Relaxed structures: FeCo2Pt

The amount of Ni in FeCo2Pt was varied, by putting it in place of one Co atom in cells of 36, 24 and 16 atoms. In each cell the atoms and the lattice relaxed.

Ni substituting for Co in FeCo2Pt (C2/m), 5.56% Ni, spin-polarized, relaxed in LDA:
36
Lattice="4.9575 -3.8706 -4.3691 -4.9575 -3.8706 4.3691 -7.5297 0 -4.2336" pbc="T T T"
Fe -2.968 -2.583 -6.445
Co -5.261 -5.163 -5.404
Co -1.105 -3.871 -5.447
Co -5.261 -2.579 -5.404
Pt -3.362 -3.871 -4.277
Pt -7.526 -5.161 -4.236
Pt -7.526 -2.581 -4.236
Co 2.693 -3.871 -3.189
Co -5.631 -6.455 -3.101
Co -1.466 -5.16 -3.136
Co -5.629 -3.871 -3.106
Co -1.466 -2.581 -3.136
Co -5.631 -1.287 -3.101
Fe 0.397 -3.871 -2.165
Fe -3.771 -5.161 -2.12
Fe -7.926 -3.871 -2.075
Fe -3.771 -2.58 -2.12
Fe -7.925 -1.288 -2.075
Co -1.904 -6.443 -1.121
Co -6.064 -5.165 -1.09
Co -1.908 -3.871 -1.121
Co -6.064 -2.576 -1.09
Co -1.904 -1.299 -1.121
Co -10.227 -3.871 -1.042
Pt -4.165 -6.45 0.044
Pt -4.166 -3.871 0.043
Pt -4.165 -1.291 0.044
Pt -8.327 -5.161 0.085
Pt -8.327 -2.58 0.085
Co -2.26 -5.162 1.171
Ni -6.422 -3.871 1.216
Co -2.26 -2.579 1.171
Fe -4.556 -5.16 2.204
Fe -8.718 -3.871 2.248
Fe -4.556 -2.582 2.204
Pt -4.961 -3.871 4.364

Ni substituting for Co in FeCo2Pt (C2/m), 8.33% Ni, spin-polarized, relaxed in LDA:
24
Lattice="3.3639 3.8714 4.2768 3.3639 -3.8714 4.2768 4.9581 -3.8714 -4.3714" pbc="T T T"
Fe 4.564 -2.584 -2.214
Co 6.422 -3.871 -1.22
Co 6.423 -1.294 -1.229
Pt 4.162 -3.871 -0.05
Pt 4.161 -1.291 -0.052
Co 6.061 -5.159 1.095
Co 6.061 -2.583 1.095
Co 1.9 -1.289 1.13
Ni 6.062 0 1.078
Fe 7.925 -3.871 2.065
Fe 3.758 -2.581 2.11
Fe 7.928 -1.288 2.063
Fe 3.766 0 2.108
Co 9.787 -2.577 3.048
Co 5.619 -3.871 3.107
Co 5.626 -1.301 3.112
Co 5.626 1.301 3.112
Pt 7.525 -2.58 4.224
Pt 3.363 -1.291 4.274
Pt 3.363 1.291 4.274
Co 5.264 -2.582 5.407
Co 5.262 0 5.41
Fe 7.122 -1.29 6.387
Pt 6.726 0 8.551

Ni substituting for Co in FeCo2Pt (C2/m), 12.5% Ni, spin-polarized, relaxed in LDA:
16
Lattice="3.3649 -1.2896 4.2788 4.1623 3.8719 -0.0466 -4.9569 1.2885 4.371" pbc="T T T"
Co 1.899 1.291 1.133
Fe 3.761 2.585 2.108
Fe -0.395 1.29 2.157
Co 1.469 2.587 3.149
Co 1.463 -0.004 3.152
Co -2.699 1.289 3.203
Pt 3.366 1.291 4.274
Pt -0.797 2.58 4.316
Pt 3.362 3.87 4.273
Ni 1.106 1.29 5.447
Co 5.27 2.584 5.416
Co 1.104 3.87 5.47
Fe 2.967 2.58 6.435
Fe -1.188 1.287 6.479
Co 0.669 2.575 7.489
Pt -1.591 -0.001 8.648
